Relaxed structures: Ga2TeSe

One point defect at a time was put into Ga2TeSe: Ga vacancy (next to 1 Ga and 3 Te); Se vacancy. The perfect cell has 28 atoms. Its lattice was held, and the atoms relaxed.

A neutral Ga vacancy (next to 1 Ga and 3 Te) in Ga2TeSe (R3m), 28-atom cell, relaxed in PBE+D3(BJ) (GPAW):
27
Lattice="-3.9388 -4.5481 -8.1006 -1.9694 5.6851 -8.1006 5.9082 -1.137 -8.1006" pbc="T T T"
Ga 1.995 1.023 -17.717
Ga -0.018 -2.314 -17.46
Ga -1.967 1.056 -17.478
Ga 1.968 -5.326 -16.066
Ga 1.883 1.179 -15.248
Ga -0.002 -2.141 -15.003
Ga -1.959 1.152 -15.018
Te 3.937 2.668 -14.485
Te 0.161 -4.542 -13.952
Te -4.113 2.295 -14.003
Te -2.046 -1.122 -13.684
Te 2.02 -0.977 -13.719
Te 0.013 2.3 -13.694
Se -3.959 -0.167 -10.571
Se 0.064 -0.169 -10.586
Se -1.966 3.25 -10.606
Se 1.992 3.343 -10.559
Se 1.921 -3.453 -10.54
Se -2.2 -3.607 -10.041
Se 4.166 -0.202 -9.986
Ga -0.041 2.15 -9.585
Ga -1.941 -1.188 -9.414
Ga 1.966 -1.233 -9.318
Ga 0.052 2.24 -7.118
Ga -1.912 -1.002 -6.957
Ga 1.912 -1.068 -6.865
Te -0.027 0.132 -5.502

A neutral Se vacancy in Ga2TeSe (R3m), 28-atom cell, relaxed in PBE+D3(BJ) (GPAW):
{"group": "R3", "cell": {"a": 10.421, "c": 24.302}, "sites": [["Ga", "3a", 0, 0, 0.375], ["Ga", "3a", 0, 0, 0.4757], ["Ga", "9b", 0.0385, 0.8337, 0.0428], ["Ga", "9b", 0.0433, 0.8167, 0.1455], ["Ga", "9b", 0.145, 0.4269, 0.3742], ["Ga", "9b", 0.1457, 0.4284, 0.475], ["Se", "9b", 0.0549, 0.8073, 0.6638], ["Se", "9b", 0.1427, 0.4189, 0.9986], ["Te", "3a", 0, 0, 0.2077], ["Te", "9b", 0.0497, 0.8122, 0.8644], ["Te", "9b", 0.1428, 0.4274, 0.1966]]}
